Monoclinic SiGe5Sb8 from first principles

This crystal was modelled from Si3N4 (P31c) by replacing 83.3% of the Si by Ge in an ordered pattern, then replacing N by Sb.

Method
r2SCAN: meta-GGA DFT (our DFT code), gave the structure
PBEsol: plane-wave DFT (our DFT code), relaxed for itself
PET-MAD-S 1.6: machine-learned potential, relaxed for itself

Computing times, on virtual CPUs of a shared Intel Xeon server
Method | k-points | One run
r2SCAN (our DFT code) | 3×3×3 | 2.9 min on 8 CPUs
r2SCAN (VASP) | 3×3×3 | not given
PBEsol (our DFT code) | 3×3×3 | 1.7 min on 6 CPUs
r2SCAN+D3(BJ)-ATM (our DFT code) | 3×3×3 | 2 min on 6 CPUs
HSE12 (our DFT code) | 2×2×2 | 2.1 min on 6 CPUs
HSE06 (our DFT code) | 2×2×2 | 2.4 min on 6 CPUs
PET-MAD-S 1.6 | n/a | under 1 s on 1 CPU
One run is the wall time to compute the 28-atom cell from scratch, at fixed geometry with those k-points, plus any analysis of its bands, orbitals and charges, which differs between methods. Semilocal runs correct the energies, forces and stresses of HSE12 (our DFT code) and HSE06 (our DFT code) for a coarse k-mesh, and a single run's time leaves them out.

An atom moved by 1.3 Å as the cell relaxed, so its bonds may not be those that it was built with.

Structure
The crystal is monoclinic, Cc (No. 9), with a = 11.200 Å, b = 19.517 Å, c = 8.018 Å, β = 90.4°. Its sites are Sb 4a (0.0013, 0.0048, 0.577), 4a (0.4976, 0.1667, 0.645), 4a (0.2690, 0.3538, 0.406), 4a (0.3416, 0.0450, 0.921), 4a (0.3968, 0.6904, 0.417), 4a (0.1580, 0.1634, 0.281), 4a (0.1713, 0.4979, 0.272), 4a (0.1636, 0.1642, 0.780); Ge 4a (0.2911, 0.2186, 0.523), 4a (0.0261, 0.4596, 0.014), 4a (0.1777, 0.2557, 0.026), 4a (0.2146, 0.0338, 0.202), 4a (0.3428, 0.5872, 0.194); Si 4a (0.4485, 0.3737, 0.196).

Properties
Formation energy (eV/atom): r2SCAN gives 0.236, PBEsol gives 0.222, PET-MAD-S 1.6 gives 0.253
Volume per atom (Å³): r2SCAN gives 31.30, PBEsol gives 30.02, PET-MAD-S 1.6 gives 31.16
Bulk modulus (GPa): PET-MAD-S 1.6 gives 31
Highest TO phonon at Γ (cm⁻¹): PBEsol gives 322, PET-MAD-S 1.6 gives 323

It has no band gap in r2SCAN. It has none in HSE06 either.

Stability
At 0 K, PBEsol finds no imaginary vibration at the zone centre. In r2SCAN it is unstable against its elements.